Relaxed structures: LaIr2Al3

One point defect at a time was put into LaIr2Al3: Al-on-Ir antisite; Al interstitial. The perfect cell has 36 atoms. Its lattice was held, and the atoms relaxed.

LaIr2Al3 (P6/mmm), relaxed in PBEsol (VASP):
{"group": "P6/mmm", "cell": {"a": 5.487, "c": 4.092}, "sites": [["Al", "3g", 0, 0.5, 0.5], ["Ir", "2c", "1/3", "2/3", 0], ["La", "1a", 0, 0, 0]]}

A neutral Al-on-Ir antisite in LaIr2Al3 (P6/mmm), 36-atom cell, relaxed in r2SCAN (VASP):
{"group": "R32", "cell": {"a": 9.575, "c": 24.572}, "sites": [["Al", "3b", 0, 0, 0.5], ["Al", "18f", 0.001, 0.1674, 0.4114], ["Al", "18f", 0.0015, 0.1685, 0.0838], ["Al", "18f", 0.0022, 0.1692, 0.249], ["Ir", "3a", 0, 0, 0], ["Ir", "6c", 0, 0, 0.1645], ["Ir", "6c", 0, 0, 0.33], ["Ir", "9d", 0, 0.3241, 0], ["Ir", "9e", 0, 0.3058, 0.5], ["La", "9d", 0, 0.6668, 0], ["La", "9e", 0, 0.658, 0.5]]}

A neutral Al-on-Ir antisite in LaIr2Al3 (P6/mmm), 36-atom cell, relaxed in PBEsol (VASP):
{"group": "R32", "cell": {"a": 9.504, "c": 24.553}, "sites": [["Al", "3b", 0, 0, 0.5], ["Al", "18f", 0.0005, 0.1672, 0.4114], ["Al", "18f", 0.0016, 0.1682, 0.0839], ["Al", "18f", 0.0018, 0.1691, 0.249], ["Ir", "3a", 0, 0, 0], ["Ir", "6c", 0, 0, 0.1652], ["Ir", "6c", 0, 0, 0.3301], ["Ir", "9d", 0, 0.3246, 0], ["Ir", "9e", 0, 0.3075, 0.5], ["La", "9d", 0, 0.667, 0], ["La", "9e", 0, 0.6579, 0.5]]}

A neutral Al interstitial in LaIr2Al3 (P6/mmm), 36-atom cell, relaxed in r2SCAN (VASP):
{"group": "C2/m", "cell": {"a": 16.585, "b": 9.575, "c": 9.882, "beta": 124.02}, "sites": [["Al", "2d", 0, 0.5, 0.5], ["Al", "4e", 0.25, 0.25, 0], ["Al", "4f", 0.25, 0.25, 0.5], ["Al", "4i", 0.0482, 0, 0.1444], ["Al", "4i", 0.1644, 0, 0.4944], ["Al", "4i", 0.1656, 0.5, 0.9972], ["Al", "8j", 0.0832, 0.2379, 0.0011], ["Al", "8j", 0.0846, 0.2464, 0.5113], ["Ir", "8j", 0.084, 0.3327, 0.7506], ["Ir", "8j", 0.086, 0.2143, 0.265], ["Ir", "8j", 0.2478, 0.3318, 0.2408], ["La", "4i", 0.0846, 0.5, 0.2504], ["La", "4i", 0.0874, 0, 0.7478], ["La", "4i", 0.2445, 0.5, 0.7448]]}

A neutral Al interstitial in LaIr2Al3 (P6/mmm), 36-atom cell, relaxed in PBEsol (VASP):
{"group": "C2/m", "cell": {"a": 16.462, "b": 9.504, "c": 9.854, "beta": 123.84}, "sites": [["Al", "2d", 0, 0.5, 0.5], ["Al", "4e", 0.25, 0.25, 0], ["Al", "4f", 0.25, 0.25, 0.5], ["Al", "4i", 0.049, 0, 0.1442], ["Al", "4i", 0.164, 0, 0.4933], ["Al", "4i", 0.1652, 0.5, 0.9978], ["Al", "8j", 0.0838, 0.2386, 0.0017], ["Al", "8j", 0.0845, 0.2468, 0.5113], ["Ir", "8j", 0.084, 0.3319, 0.7513], ["Ir", "8j", 0.0858, 0.2159, 0.2646], ["Ir", "8j", 0.2487, 0.3324, 0.2434], ["La", "4i", 0.084, 0.5, 0.25], ["La", "4i", 0.0875, 0, 0.7483], ["La", "4i", 0.2438, 0.5, 0.745]]}
